Relaxed structures: Ba4RhP

Biaxial strain was applied to Ba4RhP in the (001) plane. Positive strain is tensile. Indices refer to the conventional cell of the ordered crystal (C2/m). The atoms and the rest of the lattice relaxed, so that the only stress is the imposed one.

Ba4RhP (C2/m), relaxed in PBEsol (GPAW):
{"group": "C2/m", "cell": {"a": 15.41, "b": 4.511, "c": 7.919, "beta": 99.49}, "sites": [["Ba", "4i", 0.1065, 0, 0.3549], ["Ba", "4i", 0.108, 0.5, 0.8683], ["P", "2d", 0, 0.5, 0.5], ["Rh", "2a", 0, 0, 0]]}

Ba4RhP (C2/m), -1.6% biaxial strain in the (001) plane, relaxed in r2SCAN (VASP):
{"group": "C2/m", "cell": {"a": 15.815, "b": 4.509, "c": 8.025, "beta": 97.97}, "sites": [["Ba", "4i", 0.1044, 0, 0.3494], ["Ba", "4i", 0.105, 0.5, 0.8629], ["P", "2d", 0, 0.5, 0.5], ["Rh", "2a", 0, 0, 0]]}

Ba4RhP (C2/m), -1.6% biaxial strain in the (001) plane, relaxed in PBEsol (GPAW):
{"group": "C2/m", "cell": {"a": 15.163, "b": 4.439, "c": 7.977, "beta": 98.89}, "sites": [["Ba", "4i", 0.1082, 0, 0.351], ["Ba", "4i", 0.1095, 0.5, 0.8642], ["P", "2d", 0, 0.5, 0.5], ["Rh", "2a", 0, 0, 0]]}

Ba4RhP (C2/m), -0.8% biaxial strain in the (001) plane, relaxed in r2SCAN (VASP):
{"group": "C2/m", "cell": {"a": 15.943, "b": 4.546, "c": 7.999, "beta": 98.45}, "sites": [["Ba", "4i", 0.1035, 0, 0.3516], ["Ba", "4i", 0.1043, 0.5, 0.8654], ["P", "2d", 0, 0.5, 0.5], ["Rh", "2a", 0, 0, 0]]}

Ba4RhP (C2/m), -0.8% biaxial strain in the (001) plane, relaxed in PBEsol (GPAW):
{"group": "C2/m", "cell": {"a": 15.286, "b": 4.475, "c": 7.948, "beta": 99.14}, "sites": [["Ba", "4i", 0.1073, 0, 0.3527], ["Ba", "4i", 0.1087, 0.5, 0.8661], ["P", "2d", 0, 0.5, 0.5], ["Rh", "2a", 0, 0, 0]]}

Ba4RhP (C2/m), +0.8% biaxial strain in the (001) plane, relaxed in r2SCAN (VASP):
{"group": "C2/m", "cell": {"a": 16.196, "b": 4.619, "c": 7.944, "beta": 99.76}, "sites": [["Ba", "4i", 0.102, 0, 0.3577], ["Ba", "4i", 0.1031, 0.5, 0.8718], ["P", "2d", 0, 0.5, 0.5], ["Rh", "2a", 0, 0, 0]]}

Ba4RhP (C2/m), +0.8% biaxial strain in the (001) plane, relaxed in PBEsol (GPAW):
{"group": "C2/m", "cell": {"a": 15.531, "b": 4.547, "c": 7.891, "beta": 99.61}, "sites": [["Ba", "4i", 0.1056, 0, 0.3562], ["Ba", "4i", 0.1072, 0.5, 0.8697], ["P", "2d", 0, 0.5, 0.5], ["Rh", "2a", 0, 0, 0]]}

Ba4RhP (C2/m), +1.6% biaxial strain in the (001) plane, relaxed in r2SCAN (VASP):
{"group": "C2/m", "cell": {"a": 16.327, "b": 4.656, "c": 7.92, "beta": 100.75}, "sites": [["Ba", "4i", 0.1011, 0, 0.3616], ["Ba", "4i", 0.1027, 0.5, 0.8763], ["P", "2d", 0, 0.5, 0.5], ["Rh", "2a", 0, 0, 0]]}

Ba4RhP (C2/m), +1.6% biaxial strain in the (001) plane, relaxed in PBEsol (GPAW):
{"group": "C2/m", "cell": {"a": 15.657, "b": 4.583, "c": 7.864, "beta": 100.43}, "sites": [["Ba", "4i", 0.1048, 0, 0.36], ["Ba", "4i", 0.1065, 0.5, 0.8737], ["P", "2d", 0, 0.5, 0.5], ["Rh", "2a", 0, 0, 0]]}

Ba4RhP (C2/m), +1.6% biaxial strain in the (001) plane, other dimensions held, relaxed in r2SCAN (VASP):
{"group": "C2/m", "cell": {"a": 16.328, "b": 4.656, "c": 7.976, "beta": 99.17}, "sites": [["Ba", "4i", 0.1004, 0, 0.3551], ["Ba", "4i", 0.1019, 0.5, 0.8697], ["P", "2d", 0, 0.5, 0.5], ["Rh", "2a", 0, 0, 0]]}

Ba4RhP (C2/m), +1.6% biaxial strain in the (001) plane, other dimensions held, relaxed in PBEsol (GPAW):
{"group": "C2/m", "cell": {"a": 15.656, "b": 4.583, "c": 7.923, "beta": 99.62}, "sites": [["Ba", "4i", 0.1041, 0, 0.3561], ["Ba", "4i", 0.106, 0.5, 0.87], ["P", "2d", 0, 0.5, 0.5], ["Rh", "2a", 0, 0, 0]]}
